Tetragonal Sc5SnBi4 from first principles

The starting structure is a calculated one from the Alexandria database (agm003659632).

The geometry is from r2SCAN (our DFT code, 500 eV cutoff) under symmetry constraints. Values from PBEsol (our DFT code) and the machine-learned potential PET-MAD-S 1.6 follow a separate relaxation.

Computing times, on virtual CPUs of a shared AMD EPYC server
Method | k-points | One run
r2SCAN (our DFT code) | 6×6×6 | 83 s on 1 CPU
r2SCAN (VASP) | 6×6×6 | not given
PBEsol (our DFT code) | 6×6×6 | 40 s on 1 CPU
r2SCAN+SOC (our DFT code) | 6×6×6 | 83 s on 2 CPUs
HSE06 (our DFT code) | 6×6×6 | 61 s on 8 CPUs
PET-MAD-S 1.6 | n/a | under 1 s on 1 CPU
One run is the wall time to compute the 10-atom cell from scratch, at fixed geometry with those k-points, plus any analysis of its bands, orbitals and charges, which differs between methods.

The density of states is a broadened average over interpolated bands, and can be 20% or more from the value at the Fermi level itself.

Property | r2SCAN | PBEsol | PET-MAD-S 1.6
Formation energy (eV/atom) | −0.781 | −0.677 | −0.779
Volume per atom (Å³) | 26.85 | 25.89 | 26.81
Bulk modulus (GPa) | n/a | 65 | 60
Density of states at E_F (states/eV per atom) | 0.28 | 0.32 | n/a
Highest phonon at Γ (cm⁻¹) | n/a | 205 | 203

It has no band gap in r2SCAN, and the states at the Fermi level are mainly Sc d and Bi p. It has none in HSE06 either.

At 0 K, PBEsol finds no imaginary vibration at the zone centre, though PET-MAD-S 1.6 finds a vibration that is very soft or unstable.

Tetragonal, I4/m (No. 87), with a = 9.470 Å, c = 5.988 Å
Sc 2a (0, 0, 0), 8h (0.205, 0.401, 0)
Sn 2b (0, 0, 1/2)
Bi 8h (0.301, 0.098, 0)